Monoclinic Pd3Pt5B4 from first principles

This crystal was built from Pd2B (Pnnm) by replacing 62.5% of the Pd by Pt in an ordered pattern.

How was it computed?
Structure relaxed by r2SCAN in a DFT program. Relaxed separately: the hybrid HSE06 and PBEsol.

Computing times, on virtual CPUs of a shared AMD EPYC server
Method | k-points | One run
r2SCAN | 7×7×7 | 4.5 min on 1 CPU
PBEsol | 7×7×7 | 2.7 min on 1 CPU
r2SCAN+SOC | 7×7×7 | 3.3 min on 4 CPUs
HSE06 | 7×7×7 | 99 s on 12 CPUs
One run is the wall time to compute the 12-atom cell from scratch, at fixed geometry with those k-points, plus any analysis of its bands, orbitals and charges, which differs between methods.

HSE06 tends to make a metal's bands too wide and its moments too large, so a GGA is often nearer to measurement. The density of states is a broadened average over interpolated bands, and can be 20% or more from the value at the Fermi level itself.

Where are the atoms?
{"space_group": "Cm (No. 8)", "abc_angstrom": [8.877, 6.45, 6.927], "angles": [90, 128.36, 90], "sites": [["B", "4b", 0.2536, 0.2522, 0.0015], ["B", "2a", 0.2416, 0, 0.4951], ["B", "2a", 0.7538, 0, 0.5017], ["Pt", "4b", 0.2923, 0.2485, 0.338], ["Pt", "4b", 0.2074, 0.2518, 0.6626], ["Pt", "2a", 0.9499, 0, 0.1598], ["Pd", "2a", 0.455, 0, 0.1609], ["Pd", "2a", 0.5423, 0, 0.8329], ["Pd", "2a", 0.0507, 0, 0.8456]]}

What does the calculation predict?
Property | r2SCAN | HSE06 | PBEsol
Formation energy (eV/atom) | −0.312 | −0.409 | −0.289
Volume per atom (Å³) | 12.96 | 12.82 | 12.71
Bulk modulus (GPa) | n/a | n/a | 231
Density of states within 0.4 eV of E_F (states/eV per atom) | 0.25 | 0.21 | 0.27
Shear modulus (GPa) | n/a | n/a | 54

It has no band gap in r2SCAN. It has none in HSE06 either. The machine-learned potential MACE-MPA-0 disagrees on the shear modulus, giving 35 GPa.

What is known of its stability?
At 0 K, r2SCAN finds no imaginary vibration at the zone centre. Its r2SCAN energy of mixing from Pd2B and Pt2B in the Pnnm structure is −26 meV/atom.